Relaxed structures: AgAl

Films of AgAl with (100) faces were cut to different thicknesses. Each has the bulk's composition, and bare surfaces. Indices refer to the conventional cell of the ordered crystal (P4/nmm). On the cubic axes of the simpler crystal in which Al and Ag aren't told apart, (100) is of the type {110}. The in-plane lattice was held at the bulk's, and all atoms relaxed.

AgAl (P4/nmm), relaxed in r2SCAN:
{"group": "P4/nmm", "origin": 2, "cell": {"a": 2.856, "c": 16.225}, "sites": [["Ag", "2c", 0.25, 0.25, 0.1978], ["Ag", "2c", 0.25, 0.25, 0.9352], ["Al", "2c", 0.25, 0.25, 0.4383], ["Al", "2c", 0.25, 0.25, 0.6829]]}

AgAl (P4/nmm), relaxed in PBEsol:
{"group": "P4/nmm", "origin": 2, "cell": {"a": 2.853, "c": 16.055}, "sites": [["Ag", "2c", 0.25, 0.25, 0.1943], ["Ag", "2c", 0.25, 0.25, 0.9363], ["Al", "2c", 0.25, 0.25, 0.4365], ["Al", "2c", 0.25, 0.25, 0.6882]]}

The (100) surface of AgAl (P4/nmm), 4.3 Å film, relaxed in r2SCAN:
12
Lattice="2.8557 0 0 0 16.2259 0 0 0 15.8524" pbc="T T F"
Ag 0 3.148 6.524
Al 0 11.153 6.543
Ag 0 15.221 6.538
Al 0 7.05 6.562
Ag 1.428 1.047 7.926
Al 1.428 5.02 7.926
Al 1.428 9.184 7.926
Ag 1.428 13.105 7.926
Ag 0 3.148 9.328
Al 0 7.05 9.29
Al 0 11.153 9.309
Ag 0 15.221 9.314

The (100) surface of AgAl (P4/nmm), 4.3 Å film, relaxed in PBEsol:
12
Lattice="2.853 0 0 0 16.0528 0 0 0 15.8524" pbc="T T F"
Ag 0 3.086 6.527
Al 0 11.086 6.538
Ag 0 15.074 6.55
Al 0 6.94 6.556
Ag 1.427 1.037 7.926
Al 1.427 4.907 7.926
Al 1.427 9.099 7.926
Ag 1.427 13.003 7.926
Ag 0 3.086 9.325
Al 0 6.94 9.296
Al 0 11.086 9.315
Ag 0 15.074 9.303

The (100) surface of AgAl (P4/nmm), 5.7 Å film, relaxed in r2SCAN:
16
Lattice="2.8557 0 0 0 16.2259 0 0 0 17.2786" pbc="T T F"
Al 0 11.065 6.523
Ag 0 15.291 6.534
Al 0 7.054 6.632
Ag 0 3.178 6.739
Ag 1.428 13.086 7.584
Ag 1.428 1.058 7.9
Al 1.428 9.112 7.881
Al 1.428 5.053 7.965
Al 0 11.173 9.313
Al 0 7.114 9.398
Ag 0 15.168 9.379
Ag 0 3.139 9.694
Ag 1.428 13.048 10.54
Al 1.428 9.172 10.646
Ag 1.428 0.935 10.744
Al 1.428 5.161 10.756

The (100) surface of AgAl (P4/nmm), 5.7 Å film, relaxed in PBEsol:
16
Lattice="2.853 0 0 0 16.0528 0 0 0 17.2786" pbc="T T F"
Al 0 11.016 6.537
Ag 0 15.148 6.543
Al 0 6.985 6.613
Ag 0 3.105 6.711
Ag 1.427 12.992 7.639
Ag 1.427 1.042 7.918
Al 1.427 4.949 7.935
Al 1.427 9.039 7.889
Al 0 11.103 9.343
Al 0 7.013 9.39
Ag 0 15.011 9.361
Ag 0 3.061 9.639
Ag 1.427 12.948 10.568
Ag 1.427 0.905 10.735
Al 1.427 5.037 10.742
Al 1.427 9.068 10.666

The (100) surface of AgAl (P4/nmm), 7.1 Å film, relaxed in r2SCAN:
20
Lattice="2.8557 0 0 0 16.2259 0 0 0 18.7048" pbc="T T F"
Ag 0 15.214 6.542
Ag 0 3.138 6.57
Al 0 11.089 6.596
Al 0 7.112 6.668
Ag 1.428 13.086 7.808
Ag 1.428 1.029 7.865
Al 1.428 5.066 7.91
Al 1.428 9.157 7.967
Ag 0 3.117 9.352
Al 0 7.092 9.352
Al 0 11.228 9.352
Ag 0 15.183 9.352
Al 1.428 9.157 10.738
Ag 1.428 1.029 10.84
Al 1.428 5.066 10.795
Ag 1.428 13.086 10.897
Al 0 7.112 12.037
Ag 0 3.138 12.135
Al 0 11.089 12.108
Ag 0 15.214 12.163

The (100) surface of AgAl (P4/nmm), 7.1 Å film, relaxed in PBEsol:
20
Lattice="2.853 0 0 0 16.0528 0 0 0 18.7048" pbc="T T F"
Ag 0 3.058 6.574
Al 0 11.025 6.593
Ag 0 15.074 6.573
Al 0 7.013 6.675
Ag 1.427 12.981 7.821
Ag 1.427 1.015 7.897
Al 1.427 4.946 7.885
Al 1.427 9.078 7.961
Ag 0 3.072 9.352
Al 0 6.988 9.352
Al 0 11.162 9.352
Ag 0 15.028 9.352
Al 1.427 9.078 10.743
Ag 1.427 1.015 10.808
Al 1.427 4.946 10.819
Ag 1.427 12.981 10.884
Al 0 7.013 12.029
Ag 0 3.058 12.131
Al 0 11.025 12.111
Ag 0 15.074 12.132

The (100) surface of AgAl (P4/nmm), 8.6 Å film, relaxed in r2SCAN:
24
Lattice="2.8557 0 0 0 16.2259 0 0 0 20.131" pbc="T T F"
Ag 0 3.136 6.573
Al 0 10.995 6.614
Ag 0 15.218 6.562
Al 0 7.001 6.652
Ag 1.428 13.041 7.734
Ag 1.428 1.052 7.874
Al 1.428 5.016 7.907
Al 1.428 9.059 7.915
Ag 0 3.151 9.446
Al 0 7.072 9.4
Al 0 11.14 9.356
Ag 0 15.189 9.364
Al 1.428 9.154 10.731
Ag 1.428 13.075 10.685
Ag 1.428 1.037 10.767
Al 1.428 5.086 10.775
Al 0 7.167 12.216
Al 0 11.21 12.224
Ag 0 15.174 12.257
Ag 0 3.185 12.397
Al 1.428 5.231 13.517
Al 1.428 9.225 13.479
Ag 1.428 1.008 13.569
Ag 1.428 13.09 13.558

The (100) surface of AgAl (P4/nmm), 8.6 Å film, relaxed in PBEsol:
24
Lattice="2.853 0 0 0 16.0528 0 0 0 20.131" pbc="T T F"
Ag 0 3.05 6.563
Al 0 10.94 6.609
Ag 0 15.075 6.577
Al 0 6.904 6.658
Ag 1.427 12.944 7.76
Ag 1.427 1.03 7.899
Al 1.427 4.884 7.884
Al 1.427 8.987 7.91
Ag 0 3.077 9.434
Al 0 6.967 9.404
Al 0 11.09 9.359
Ag 0 15.04 9.36
Al 1.427 9.086 10.727
Ag 1.427 12.975 10.697
Ag 1.427 1.013 10.771
Al 1.427 4.963 10.772
Al 0 7.066 12.221
Al 0 11.169 12.247
Ag 0 15.022 12.232
Ag 0 3.109 12.371
Al 1.427 5.113 13.522
Al 1.427 9.148 13.473
Ag 1.427 0.978 13.554
Ag 1.427 13.002 13.568
